CsBMo2O8 (P-3m1)

This crystal was built from CsAlMo2O8 (P-3m1) by replacing Al by B.

We optimised the atoms and lattice with plane-wave PBEsol in VASP, keeping the symmetry. We then ran the hybrid HSE06@PBE (GPAW) and r2SCAN (VASP) on the result. For comparison we relaxed it with the machine-learned potential SevenNet-l3i5.

Computing times, on virtual CPUs of a shared server
Method | k-points | One run
PBEsol (VASP) | 6×6×4 | not given
r2SCAN (VASP) | 6×6×4 | not given
HSE06@PBE (GPAW) | 3×3×2 | 3.1 min on 4 CPUs
SevenNet-l3i5 | n/a | 1 s on 1 CPU
One run is the wall time to compute the 12-atom cell from scratch, at fixed geometry with those k-points, plus any analysis of its bands, orbitals and charges, which differs between methods.

A machine-learned potential finds that this structure, once disturbed, distorts and gains at least 276 meV per atom.

The crystal is trigonal (P-3m1). Its primitive cell in extended XYZ format, in Å:
12
Lattice="5.2959 0 0 -2.648 4.5864 0 0 0 8.1147" pbc="T T T"
O 0 3.058 7.309
O 2.648 1.529 0.806
O 0 1.362 5.045
O 1.468 3.905 5.045
O -1.468 3.905 5.045
O 2.648 3.224 3.07
O 4.116 0.681 3.07
O 1.18 0.681 3.07
B 0 0 4.057
Mo 0 3.058 5.574
Mo 2.648 1.529 2.541
Cs 0 0 0

B has 6 O at 1.68 Å.

Property | Method and value
Band gap (eV) | PBEsol gives 3.42, HSE06@PBE gives 5.15, r2SCAN gives 3.78
Formation energy (eV/atom) | PBEsol gives −1.905
Volume per atom (Å³) | PBEsol gives 16.43, SevenNet-l3i5 gives 17.58
Long-wavelength refractive index | PBEsol gives 1.86
Highest TO phonon at Γ (cm⁻¹) | PBEsol gives 1013, SevenNet-l3i5 gives 1010

In PBEsol the gap is nearly direct; the valence edge is mainly O p; the conduction edge is mainly Mo d and O p.

At 0 K, PBEsol finds it unstable, with imaginary vibration at the zone centre (down to 349i cm⁻¹).